CoRh2Al3 (P-3m1)

CoRh2Al3 was modelled from CoAl (Pm-3m) by replacing 66.7% of the Co by Rh in an ordered pattern.

Method
The geometry is from PBE (VASP, 450 eV cutoff) under symmetry constraints. Values from the machine-learned potential SevenNet-0 follow a separate relaxation.

Computing times, on virtual CPUs of a shared server
Method | k-points | One run
PBE (VASP) | 10×10×7 | 53 s on 1 CPU
SevenNet-0 | n/a | under 1 s on 1 CPU
One run is the wall time to compute the 6-atom cell from scratch, at fixed geometry with those k-points, plus any analysis of its bands, orbitals and charges, which differs between methods.

The properties listed below are for a state with no moment on Co. The plasma energy is the unscreened one, from the bands' slopes on the Fermi surface, which was sampled on a fine grid of its own, and not on the k-mesh. It is not the plasmon's energy, which is shifted by transitions between bands. Among metals that have been measured, Drude fits to optical data mostly come within 10% of such values for simple and noble metals. They are up to about 40% lower for transition metals and their compounds, and lower still for strongly correlated ones. The mean over directions is a root mean square. The product ρλ of resistivity and mean free path follows from the Fermi surface alone, which was sampled on a fine grid of its own, and not on the k-mesh. It assumes one mean free path λ for all electrons, and gives neither ρ nor λ by itself. The smaller it is, the less resistivity a thin film's or wire's surfaces add. As a guide to real films it is rough: among metals that have been measured, fits to resistivity against thickness match it for some, and are larger for most, at times tenfold. The mean over directions is a harmonic one.

Properties
Property | PBE | SevenNet-0
Formation energy (eV/atom) | −0.901 | −0.946
Volume per atom (Å³) | 12.94 | 13.02
Drude plasma energy (mean over directions), in eV | 4.46 | n/a
Resistivity times mean free path, ρλ (mean over directions), in 10⁻¹⁶ Ω m² | 17.2 | n/a

It has no band gap in PBE, and the states at the Fermi level are mainly Co d and Rh d.

Stability
At 0 K, PBE finds no imaginary vibration at the zone centre. Its PBE energy of mixing from CoAl and RhAl in the Pm-3m structure is +21 meV/atom.

Structure
The crystal is trigonal (P-3m1). Its primitive cell in POSCAR format:
CoRh2Al3
1.0
2.9542 0 2.9542
0 2.9542 2.9542
-2.9655 -2.9655 2.9655
Al Rh Co
3 2 1
Direct
0 0 0
0.3333 0.3333 0.341
0.6667 0.6667 0.659
0.3333 0.3333 0.8312
0.6667 0.6667 0.1688
0 0 0.5